Hexagonal Nb2CrFe3 from first principles

The starting structure is a calculated one from the Alexandria database (agm002334355).

Structure relaxed by PBEsol in our DFT code. Also run on that structure: LDA (VASP). Relaxed separately: the machine-learned potential PET-OMat-S.

Computing times, on virtual CPUs of a shared AMD EPYC server
Method | k-points | One run
PBEsol (our DFT code) | 8×8×5 | 79 s on 1 CPU
LDA (VASP) | 8×8×5 | not given
rMGGAC (VASP) | 8×8×5 | not given
r2SCAN (VASP) | 8×8×5 | not given
PET-OMat-S | n/a | under 1 s on 1 CPU
PBEsol+DMFT (w2dynamics) | 10×10×6 | not given
One run is the wall time to compute the 12-atom cell from scratch, at fixed geometry with those k-points, plus any analysis of its bands, orbitals and charges, which differs between methods. DMFT's k-points and times are for primitive cells, which can have fewer atoms, and one run covers its bands and all the iterations of its loop.

Bulk Nb2CrFe3 was computed with parallel spins. At its relaxed geometry under PBEsol, the lower of two antiparallel starts ends within 15 meV per magnetic atom, so the true order is left open. The k-mesh alone can make changes of about 3% in the density of states, so its trend here is hardly resolved.

Property | PBEsol | PET-OMat-S | LDA
Formation energy (eV/atom) | −0.168 | −0.110 | n/a
Spin moment per atom (μB) | 0.28 | n/a | 0.20
Volume per atom (Å³) | 12.64 | 13.12 | n/a
Bulk modulus (GPa) | 248 | 160 | n/a

It has no band gap in PBEsol, and the states at the Fermi level are mainly Fe d and Nb d. The hybrid HISS in our DFT code has no result, as its electronic state failed the program's own checks. The hybrid HSE06 in our DFT code has no result, as its electronic state failed the program's own checks. Dynamical mean-field theory (PBEsol+DMFT in w2dynamics; U = 4.5 eV and J = 0.7 eV on Cr d; U = 6.6 eV and J = 0.82 eV on Fe d; U = 3 eV and J = 0.48 eV on Nb d) describes the paramagnet at 600 K. Such results depend on U and J. The paramagnet is a Fermi liquid. It has a mass enhancement of 1.5 and no large unscreened d moment.

At 0 K, PBEsol finds no imaginary vibration at the zone centre.

The crystal is hexagonal (P63/mmc). Its primitive cell in extended XYZ format, in Å:
12
Lattice="0 2.3972 -4.152 0 2.3972 4.152 7.6217 0 0" pbc="T T T"
Cr 0 0 0
Cr 3.811 0 0
Fe 1.905 3.563 -0.711
Fe 5.716 1.232 0.711
Fe 5.716 2.397 2.73
Fe 1.905 2.397 -2.73
Fe 1.905 1.232 -0.711
Fe 5.716 3.563 0.711
Nb 0.476 2.397 1.384
Nb 7.146 2.397 -1.384
Nb 4.287 2.397 -1.384
Nb 3.335 2.397 1.384